Trigonal LaPdAg2In4 from first principles

The starting structure is a calculated one from the Alexandria database (agm004799800).

Method
r2SCAN: meta-GGA DFT (our DFT code), gave the structure
PBEsol: plane-wave DFT (our DFT code), relaxed for itself
MACE-MPA-0: machine-learned potential, relaxed for itself

Computing times, on virtual CPUs of a shared AMD EPYC server
Method | k-points | One run
r2SCAN (our DFT code) | 9×9×9 | 1.8 min on 1 CPU
r2SCAN (VASP) | 9×9×9 | not given
PBEsol (our DFT code) | 9×9×9 | 74 s on 1 CPU
r2SCAN+SOC (our DFT code) | 9×9×9 | 95 s on 2 CPUs
OFR2 (VASP) | 9×9×9 | not given
HSE06 (our DFT code) | 9×9×9 | 42 s on 16 CPUs
MACE-MPA-0 | n/a | under 1 s on 1 CPU
One run is the wall time to compute the 8-atom cell from scratch, at fixed geometry with those k-points, plus any analysis of its bands, orbitals and charges, which differs between methods.

The density of states is a broadened average over interpolated bands, and can be 20% or more from the value at the Fermi level itself.

Structure
The crystal is trigonal (R-3m). Its primitive cell in extended XYZ format, in Å:
8
Lattice="-4.6705 0 0 -2.3353 -4.0448 0 2.3353 1.3483 9.5314" pbc="T T T"
Pd -2.335 -1.348 4.766
Ag 0 0 6.902
Ag -4.671 -2.697 2.629
In 0 0 3.781
In -4.671 -2.697 5.751
In -2.335 -1.348 1.915
In -2.335 -1.348 7.616
La 0 0 0

Properties
Property | r2SCAN | PBEsol | MACE-MPA-0
Formation energy (eV/atom) | −0.378 | −0.337 | −0.325
Volume per atom (Å³) | 22.51 | 21.72 | 23.02
Bulk modulus (GPa) | n/a | 77 | 61
Density of states at E_F (states/eV per atom) | 0.42 | 0.43 | n/a
Shear modulus (GPa) | n/a | 22 | 16
Debye temperature from elasticity (K) | n/a | 189 | 164
Highest phonon at Γ (cm⁻¹) | n/a | 156 | 134

It has no band gap in r2SCAN. It has none in HSE06 either.

Stability
At 0 K, PBEsol finds no imaginary vibration at the zone centre.